Orthorhombic TmCo2Ga3 from first principles

The starting structure is that of EuNi2Ga3 (Cmcm), with Eu replaced by Tm, and Ni replaced by Co.

Method
VASP relaxed the atoms and the lattice in PBE, with PBE PAW potentials (Co, Ga_d, Tm_3), a 520 eV cutoff, Gaussian smearing of 0.1 eV and 5×5×5 k-points along the computed cell's own vectors. The spins are collinear and spin–orbit coupling is left out, so no moment has an orbital part. An atom's moment is the part within a sphere round it, so the atoms' moments needn't add up to the cell's.

Computing times, on virtual CPUs of a shared Intel Xeon server
Method | k-points | Work | Runs | Total CPU time
PBE (VASP) | 5×5×5 | 1 cell of 12 atoms, relaxed | 6 | 3.1 h
A total includes any relaxation, mostly from another method's geometry, and further runs for band edges, spin states, other properties or references, whose cells and meshes can differ.

The 4f electrons of Tm are frozen in the core, as in Tm³⁺, so no computed moment includes theirs. By Hund's rules the free ion has 7 μB, from spin and orbit together, and a crystal's field can lower that. The PBE formation energy is against the pure elements, each relaxed by the same method, and has no fitted corrections. In a test on known compounds, such values lay typically 0.05 eV per atom from measured enthalpies, and over 0.18 in one case of ten. It doesn't show whether the crystal is stable against other compounds.

Structure
The crystal is orthorhombic (Cmcm). Its 12-atom cell in extended XYZ format, in Å:
12
Lattice="4.523 -3.8872 0 4.523 3.8872 0 0 0 5.3321" pbc="T T T"
Co 2.023 0 2.666
Co 2.023 0 0
Co 7.023 0 2.666
Co 7.023 0 0
Ga 4.523 -3.771 1.333
Ga 4.523 3.771 3.999
Ga 2.942 -1.734 1.333
Ga 2.942 1.734 3.999
Ga 6.104 1.734 3.999
Ga 6.104 -1.734 1.333
Tm 4.523 1.053 1.333
Tm 4.523 -1.053 3.999

Spin moments in μB, without the 4f electrons of Tm, in the same order of atoms:
PBE: 0.00 0.00 0.00 0.00 0.00 0.00 0.00 0.00 0.00 0.00 0.00 0.00

Results
Net spin moment of the 12-atom cell, without the 4f electrons of Tm: PBE gives 0.00 μB
Formation energy: PBE gives −0.443 eV/atom
Volume: PBE gives 15.62 Å³ per atom

In PBE the state given has no atom with a moment of 0.1 μB or more, and no gap or one of under 0.1 eV. Its spins started with sizes of 2.5 μB on Co. The crystal was first relaxed from a start with parallel spins, and two other patterns of signs were then tried at that geometry. Both ended with much the same moments as the first. An order that wasn't tried may lie lower. The relaxation kept the symmetry of the atoms and their starting spins. Any distortions of under 0.02 Å were then averaged out.